Relaxed structures: HfRh2P2

Superlattices of HfRh2P2 and HfRh2As2 were built with (0001) interfaces. Each has n planes of P and then n of As, and n was varied. Indices refer to the conventional cell of the ordered crystal (P-3m1). Each stands free: its atoms and lattice relaxed, so the two kinds of layer share one in-plane lattice. The two pure crystals are given unstrained, in the same structure.

HfRh2AsP (P3m1), 1 + 1 superlattice, relaxed in PBEsol (Quantum ESPRESSO):
{"group": "P3m1", "cell": {"a": 3.927, "c": 6.028}, "sites": [["As", "1a", 0, 0, 0.7569], ["Hf", "1b", "1/3", "2/3", 0.0134], ["P", "1c", "2/3", "1/3", 0.251], ["Rh", "1a", 0, 0, 0.3413], ["Rh", "1c", "2/3", "1/3", 0.6375]]}

HfRh2AsP (P-3m1), 2 + 2 superlattice, relaxed in PBEsol (Quantum ESPRESSO):
{"group": "P-3m1", "cell": {"a": 3.925, "c": 12.073}, "sites": [["As", "2d", "1/3", "2/3", 0.6249], ["Hf", "1a", 0, 0, 0], ["Hf", "1b", 0, 0, 0.5], ["P", "2d", "1/3", "2/3", 0.1226], ["Rh", "2d", "1/3", "2/3", 0.3151], ["Rh", "2d", "1/3", "2/3", 0.8331]]}

HfRh2AsP (P3m1), 3 + 3 superlattice, relaxed in r2SCAN (VASP):
{"group": "P3m1", "cell": {"a": 3.938, "c": 18.219}, "sites": [["As", "1a", 0, 0, 0.2476], ["As", "1a", 0, 0, 0.5895], ["As", "1c", "2/3", "1/3", 0.415], ["Hf", "1b", "1/3", "2/3", 0.3308], ["Hf", "1b", "1/3", "2/3", 0.6763], ["Hf", "1b", "1/3", "2/3", 0.9972], ["P", "1a", 0, 0, 0.916], ["P", "1c", "2/3", "1/3", 0.0797], ["P", "1c", "2/3", "1/3", 0.7548], ["Rh", "1a", 0, 0, 0.1089], ["Rh", "1a", 0, 0, 0.4524], ["Rh", "1a", 0, 0, 0.787], ["Rh", "1c", "2/3", "1/3", 0.2077], ["Rh", "1c", "2/3", "1/3", 0.5526], ["Rh", "1c", "2/3", "1/3", 0.8845]]}

HfRh2AsP (P3m1), 3 + 3 superlattice, relaxed in PBEsol (Quantum ESPRESSO):
{"group": "P3m1", "cell": {"a": 3.931, "c": 18.045}, "sites": [["As", "1a", 0, 0, 0.2478], ["As", "1a", 0, 0, 0.5901], ["As", "1c", "2/3", "1/3", 0.4146], ["Hf", "1b", "1/3", "2/3", 0.3308], ["Hf", "1b", "1/3", "2/3", 0.6763], ["Hf", "1b", "1/3", "2/3", 0.9972], ["P", "1a", 0, 0, 0.9163], ["P", "1c", "2/3", "1/3", 0.0792], ["P", "1c", "2/3", "1/3", 0.7546], ["Rh", "1a", 0, 0, 0.1087], ["Rh", "1a", 0, 0, 0.4524], ["Rh", "1a", 0, 0, 0.7869], ["Rh", "1c", "2/3", "1/3", 0.2078], ["Rh", "1c", "2/3", "1/3", 0.5527], ["Rh", "1c", "2/3", "1/3", 0.8846]]}

HfRh2As2 (P-3m1), relaxed in PBEsol (Quantum ESPRESSO):
{"group": "P-3m1", "cell": {"a": 4.027, "c": 6.025}, "sites": [["As", "2d", "1/3", "2/3", 0.7557], ["Hf", "1a", 0, 0, 0], ["Rh", "2d", "1/3", "2/3", 0.3483]]}
